Relaxed structures: Mn3Co4Ga

The Mn and Ga atoms of Mn3Co4Ga were arranged in different patterns on the sites that they share. All patterns used one cell of 16 atoms with 8 of these sites, and the atoms and the lattice relaxed.

Mn3Co4Ga (P4/mmm), spin-polarized, relaxed in r2SCAN (VASP):
{"group": "P4/mmm", "cell": {"a": 4.004, "c": 5.711}, "sites": [["Co", "4i", 0, 0.5, 0.2435], ["Ga", "1d", 0.5, 0.5, 0.5], ["Mn", "1a", 0, 0, 0], ["Mn", "1b", 0, 0, 0.5], ["Mn", "1c", 0.5, 0.5, 0]]}

Mn3Co4Ga (I41/amd), spin-polarized, relaxed in PBEsol (VASP):
{"group": "I4_1/amd", "origin": 2, "cell": {"a": 5.628, "c": 11.219}, "sites": [["Co", "16f", 0.2415, 0, 0], ["Ga", "4b", 0, 0.25, 0.375], ["Mn", "4a", 0, 0.25, 0.875], ["Mn", "8e", 0, 0.25, 0.1271]]}

Mn3Co4Ga (I4/mmm), spin-polarized, relaxed in PBEsol (VASP):
{"group": "I4/mmm", "cell": {"a": 5.61, "c": 11.309}, "sites": [["Co", "8f", 0.25, 0.25, 0.25], ["Co", "8h", 0.245, 0.245, 0.5], ["Ga", "4e", 0, 0, 0.1265], ["Mn", "4e", 0, 0, 0.3739], ["Mn", "8g", 0, 0.5, 0.1249]]}

Mn3Co4Ga (Cmmm), spin-polarized, relaxed in r2SCAN (VASP):
{"group": "Cmmm", "cell": {"a": 5.68, "b": 11.357, "c": 2.864}, "sites": [["Co", "8q", 0.248, 0.1256, 0.5], ["Ga", "2b", 0, 0.5, 0], ["Mn", "2a", 0, 0, 0], ["Mn", "4i", 0, 0.2505, 0]]}

Mn3Co4Ga (Cmmm), spin-polarized, relaxed in PBEsol (VASP):
{"group": "Cmmm", "cell": {"a": 5.601, "b": 11.202, "c": 2.84}, "sites": [["Co", "8q", 0.2448, 0.1276, 0.5], ["Ga", "2b", 0, 0.5, 0], ["Mn", "2a", 0, 0, 0], ["Mn", "4i", 0, 0.2518, 0]]}
